Relaxed structures: K2BaCd2Te4

In K2BaCd2Te4, one Cd atom in 6 was replaced by Cu, Sb or Hg. All runs used one cell of 27 atoms, in which the atoms and the lattice relaxed.

K2BaCd2Te4 (P-1), relaxed in r2SCAN:
{"group": "P-1", "cell": {"a": 4.689, "b": 9.02, "c": 9.354, "alpha": 112.21, "beta": 104.51, "gamma": 90.0}, "sites": [["Ba", "1a", 0, 0, 0], ["Cd", "2i", 0.3271, 0.0209, 0.6542], ["K", "2i", 0.1186, 0.5617, 0.2372], ["Te", "2i", 0.2152, 0.1892, 0.4305], ["Te", "2i", 0.4806, 0.2615, 0.9612]]}

K2BaCd2Te4 (P-1), relaxed in PBEsol:
{"group": "P-1", "cell": {"a": 4.623, "b": 8.766, "c": 9.154, "alpha": 110.67, "beta": 104.62, "gamma": 90.0}, "sites": [["Ba", "1a", 0, 0, 0], ["Cd", "2i", 0.3273, 0.0193, 0.6545], ["K", "2i", 0.1205, 0.559, 0.2412], ["Te", "2i", 0.213, 0.1927, 0.4262], ["Te", "2i", 0.4788, 0.265, 0.9575]]}

K2BaCd2Te4 (P-1), relaxed in r2SCAN+D4:
{"group": "P-1", "cell": {"a": 4.667, "b": 8.896, "c": 9.27, "alpha": 111.61, "beta": 104.57, "gamma": 90.0}, "sites": [["Ba", "1a", 0, 0, 0], ["Cd", "2i", 0.3267, 0.0188, 0.6533], ["K", "2i", 0.1197, 0.5577, 0.2395], ["Te", "2i", 0.2149, 0.1938, 0.43], ["Te", "2i", 0.4794, 0.2629, 0.9587]]}

Cu substituting for Cd in K2BaCd2Te4 (P-1), 1 in 6, relaxed in r2SCAN (doubtful: the result may have an error that comes from the set-up or the analysis):
27
Lattice="-3.6245 4.5804 8.3059 -5.4806 2.2996 -8.2308 -9.1121 -6.8891 0.0877" pbc="T T T"
Cd -8.753 -0.076 -8.038
Te -6.812 -0.042 -6.044
K -9.308 -2.349 -4.632
K -9.247 2.304 -4.599
K -5.262 2.332 -3.624
Te -7.791 -0.01 -2.154
Te -7.773 4.605 -2.087
Te -3.258 -0.008 -1.537
Te -12.383 -2.136 -1.379
Te -12.376 2.114 -1.378
Cd -5.866 -0.002 -0.141
Ba -9.088 -2.294 0.046
Cd -14.949 -2.126 0.05
Cu -11.901 -0.014 0.048
Ba -0.034 0 0.019
Cd -14.945 2.107 0.043
Ba -9.079 2.285 0.048
Cd -3.28 2.368 0.186
Te -5.875 -2.309 1.61
Te -5.874 2.3 1.615
Te -15.221 -0.005 1.922
Te -10.551 0.002 2.156
Te -10.452 -4.539 2.271
K -12.941 -2.251 3.702
K -8.981 -2.29 4.73
K -8.973 2.223 4.747
Te -11.401 -0.045 6.215

Cu substituting for Cd in K2BaCd2Te4 (P-1), 1 in 6, relaxed in PBEsol (doubtful: the result may have an error that comes from the set-up or the analysis):
27
Lattice="-3.296 4.5738 7.9487 -5.5699 2.2739 -8.1202 -8.8661 -6.8479 -0.1862" pbc="T T T"
Cd -8.718 -0.082 -8.08
Ba -5.587 2.274 -8.083
Te -6.898 -0.048 -5.991
K -9.298 -2.343 -4.693
K -9.27 2.275 -4.634
K -5.172 2.323 -3.665
Te -7.565 -0.001 -2.34
Te -7.565 4.588 -2.268
Te -11.995 -2.111 -1.733
Te -11.989 2.113 -1.737
Te -3.123 0.002 -1.642
Cd -14.557 -2.139 -0.379
Cd -14.558 2.138 -0.4
Cu -11.633 0.001 -0.274
Cd -5.719 0 -0.277
Ba -8.865 -2.276 -0.192
Ba -8.857 2.266 -0.18
Cd -3.154 2.355 0.052
Te -5.753 -2.303 1.429
Te -14.773 0.009 1.432
Te -5.753 2.29 1.451
Te -10.277 -0.014 1.853
Te -10.197 -4.541 1.953
K -12.589 -2.242 3.266
K -8.501 -2.258 4.248
K -8.488 2.235 4.266
Te -10.869 -0.003 5.638

Cu substituting for Cd in K2BaCd2Te4 (P-1), 1 in 6, relaxed in r2SCAN+D4 (doubtful: the result may have an error that comes from the set-up or the analysis):
27
Lattice="-3.4252 4.5817 8.1299 -5.5631 2.286 -8.216 -8.9913 -6.8716 -0.0907" pbc="T T T"
Ba -5.588 2.287 -8.18
Cd -8.78 -0.083 -8.133
Te -6.926 -0.05 -6.065
K -9.364 -2.344 -4.649
K -9.32 2.291 -4.614
K -5.231 2.325 -3.701
Te -7.653 -0.004 -2.271
Te -7.643 4.603 -2.201
Te -12.183 -2.134 -1.664
Te -12.175 2.126 -1.665
Te -3.186 -0.003 -1.634
Cd -14.739 -2.123 -0.213
Cu -11.762 -0.007 -0.217
Cd -5.788 -0.002 -0.208
Cd -14.737 2.114 -0.227
Ba -8.972 -2.29 -0.113
Ba -8.966 2.281 -0.103
Cd -3.223 2.365 0.086
Te -5.819 -2.311 1.529
Te -5.819 2.299 1.543
Te -15.001 0.002 1.646
Te -10.466 -0.005 1.934
Te -10.357 -4.537 2.064
K -12.785 -2.249 3.498
K -8.693 -2.273 4.409
K -8.686 2.233 4.428
Te -11.07 -0.026 5.902

Sb substituting for Cd in K2BaCd2Te4 (P-1), 1 in 6, spin-polarized, relaxed in r2SCAN:
27
Lattice="-3.254 4.8365 8.0912 -5.731 2.3798 -8.3421 -8.9954 -7.2311 -0.2911" pbc="T T T"
Ba -14.703 -4.838 -8.626
Te -7.017 -0.01 -6.185
K -9.47 -2.452 -4.872
K -9.368 2.422 -4.735
K -5.368 2.363 -3.831
Te -7.704 0.017 -2.301
Te -7.628 4.817 -2.293
Te -12.168 -2.817 -2.015
Te -12.132 2.82 -1.987
Te -3.215 0.016 -1.602
Sb -11.863 -0.024 -0.816
Cd -14.724 2.338 -0.571
Cd -14.757 -2.371 -0.498
Ba -8.968 -2.498 -0.354
Cd -5.863 0.006 -0.219
Ba -8.979 2.461 -0.247
Cd -3.194 -2.262 0.159
Cd -3.201 2.279 0.179
Te -14.905 0.006 1.174
Te -5.865 -2.432 1.429
Te -5.845 2.401 1.493
Te -10.544 -0.054 1.675
Te -10.255 -4.815 1.852
K -12.722 -2.452 3.275
K -8.587 -2.505 4.256
K -8.589 2.556 4.351
Te -10.835 -0.016 5.632

Sb substituting for Cd in K2BaCd2Te4 (P-1), 1 in 6, spin-polarized, relaxed in PBEsol:
27
Lattice="-3.1136 4.7622 7.9279 -5.6945 2.3534 -8.2646 -8.8171 -7.128 -0.3649" pbc="T T T"
Te -6.948 0 -6.126
K -9.349 -2.391 -4.872
K -9.247 2.39 -4.753
K -5.271 2.337 -3.824
Te -7.556 0.014 -2.378
Te -7.493 4.741 -2.368
Te -11.92 -2.761 -2.103
Te -11.883 2.762 -2.086
Te -3.132 0.014 -1.635
Sb -11.613 -0.017 -0.856
Ba -17.596 0 -0.696
Cd -14.46 2.326 -0.715
Cd -14.484 -2.356 -0.638
Ba -8.802 -2.441 -0.42
Cd -5.76 0.004 -0.278
Ba -8.807 2.411 -0.328
Cd -3.112 -2.228 0.12
Cd -3.119 2.244 0.137
Te -14.593 0.01 1.003
Te -5.764 -2.4 1.356
Te -5.746 2.364 1.418
Te -10.304 -0.046 1.652
Te -10.046 -4.748 1.76
K -12.462 -2.43 3.111
K -8.354 -2.449 4.11
K -8.356 2.488 4.178
Te -10.576 -0.012 5.411

Hg substituting for Cd in K2BaCd2Te4 (P-1), 1 in 6, relaxed in r2SCAN:
27
Lattice="-3.4403 4.688 8.2495 -5.579 2.3435 -8.3369 -9.0201 -7.0325 -0.0878" pbc="T T T"
Ba -14.591 -4.686 -8.419
Te -6.878 0 -6.181
K -9.279 -2.353 -4.731
K -9.269 2.347 -4.712
K -5.359 2.337 -3.727
Te -7.753 0.002 -2.237
Te -7.737 4.683 -2.235
Te -12.23 -2.368 -1.722
Te -12.226 2.364 -1.724
Te -3.214 0.003 -1.613
Cd -14.847 -2.321 -0.296
Cd -14.838 2.315 -0.295
Cd -5.839 0.003 -0.219
Ba -9.026 -2.35 -0.089
Ba -9.03 2.346 -0.082
Hg -12.059 -0.003 -0.02
Cd -3.2 -2.339 0.131
Cd -3.203 2.341 0.139
Te -14.834 -0.003 1.442
Te -5.818 -2.346 1.517
Te -5.82 2.346 1.522
Te -10.315 -4.685 2.068
Te -10.306 -0.004 2.116
K -12.712 -2.34 3.528
K -8.778 -2.377 4.577
K -8.796 2.385 4.558
Te -11.155 0.002 6.003

Hg substituting for Cd in K2BaCd2Te4 (P-1), 1 in 6, relaxed in PBEsol:
27
Lattice="-3.2466 4.6281 8.0577 -5.5792 2.3136 -8.2742 -8.8284 -6.9449 -0.2162" pbc="T T T"
Te -6.85 0.002 -6.149
K -9.183 -2.318 -4.767
K -9.175 2.316 -4.753
K -5.256 2.308 -3.75
Te -7.579 0.001 -2.341
Te -7.572 4.619 -2.337
Te -11.947 -2.339 -1.89
Te -11.943 2.332 -1.891
Te -3.119 0.003 -1.658
Cd -14.548 -2.308 -0.5
Cd -14.539 2.299 -0.5
Ba -17.645 0.001 -0.43
Cd -5.726 0.001 -0.291
Ba -8.838 -2.315 -0.217
Hg -11.817 -0.004 -0.183
Ba -8.842 2.308 -0.21
Cd -3.115 -2.31 0.07
Cd -3.116 2.311 0.077
Te -14.53 -0.005 1.216
Te -5.718 -2.315 1.434
Te -5.719 2.313 1.438
Te -10.096 -4.627 1.911
Te -10.093 -0.006 1.967
K -12.427 -2.317 3.3
K -8.49 2.349 4.332
K -8.479 -2.346 4.357
Te -10.798 0.003 5.707

Hg substituting for Cd in K2BaCd2Te4 (P-1), 1 in 6, relaxed in r2SCAN+D4:
27
Lattice="-3.2932 4.671 8.1158 -5.6355 2.3357 -8.3253 -8.9302 -7.0087 -0.2087" pbc="T T T"
Ba -14.558 -4.669 -8.527
Te -6.952 0 -6.2
K -9.307 -2.342 -4.752
K -9.294 2.34 -4.737
K -5.299 2.329 -3.814
Te -7.649 0.002 -2.328
Te -7.628 4.667 -2.323
Te -12.092 -2.364 -1.921
Te -12.088 2.358 -1.923
Te -3.166 0.003 -1.685
Cd -14.7 -2.308 -0.463
Cd -14.691 2.301 -0.467
Cd -5.786 0.001 -0.269
Ba -8.936 -2.343 -0.209
Hg -11.917 -0.004 -0.223
Ba -8.939 2.338 -0.202
Cd -3.166 -2.332 0.059
Cd -3.168 2.333 0.066
Te -14.704 -0.002 1.277
Te -5.779 -2.34 1.469
Te -5.781 2.337 1.474
Te -10.243 -4.668 1.917
Te -10.241 -0.005 1.969
K -12.595 -2.336 3.378
K -8.584 2.376 4.332
K -8.565 -2.37 4.352
Te -10.902 0 5.778
